Crystal record: Ru2PtCuAl (I4mm)

The starting structure is that of Ru2Al3 (I4/mmm), with 1/3 of the Al replaced by Pt and 1/3 of the Al replaced by Cu in one ordered arrangement.

We optimised the atoms and lattice with plane-wave PBEsol in Quantum ESPRESSO, keeping the symmetry. For comparison we relaxed it with the machine-learned potential SevenNet-l3i5 and PBE (VASP).

Computing times, on virtual CPUs of a shared server
Method | k-points | One run
PBEsol (Quantum ESPRESSO) | 12×12×12 | 87 s on 8 CPUs
PBE (VASP) | 12×12×12 | not given
r2SCAN (VASP) | 12×12×12 | not given
SevenNet-l3i5 | n/a | under 1 s on 1 CPU
One run is the wall time to compute the 5-atom cell from scratch, at fixed geometry with those k-points, plus any analysis of its bands, orbitals and charges, which differs between methods.

A machine-learned potential finds that this structure, once disturbed, distorts and gains at least 20 meV per atom. The density of states is a broadened average over interpolated bands, and can be 20% or more from the value at the Fermi level itself.

data_Ru2PtCuAl
_symmetry_space_group_name_H-M 'I4mm'
_symmetry_Int_Tables_number 107
_cell_length_a 2.928
_cell_length_b 2.928
_cell_length_c 15.43
_cell_angle_alpha 90
_cell_angle_beta 90
_cell_angle_gamma 90
loop_
_atom_site_label
_atom_site_fract_x
_atom_site_fract_y
_atom_site_fract_z
Al1 0 0 0.9951
Cu1 0 0 0.8049
Ru1 0 0 0.4023
Ru2 0 0 0.592
Pt1 0 0 0.2057

Property | Method and value
Formation energy (eV/atom) | PBEsol gives −0.105, SevenNet-l3i5 gives −0.294, PBE gives −0.117
Volume per atom (Å³) | PBEsol gives 13.23, SevenNet-l3i5 gives 13.49, PBE gives 13.74
Bulk modulus (GPa) | SevenNet-l3i5 gives 286
Density of states at E_F (states/eV per atom) | PBEsol gives 1.02, PBE gives 1.08

It has no band gap in PBEsol, and the states at the Fermi level are mainly Ru d.

At 0 K, SevenNet-l3i5 finds no imaginary vibration in a supercell of 80 atoms.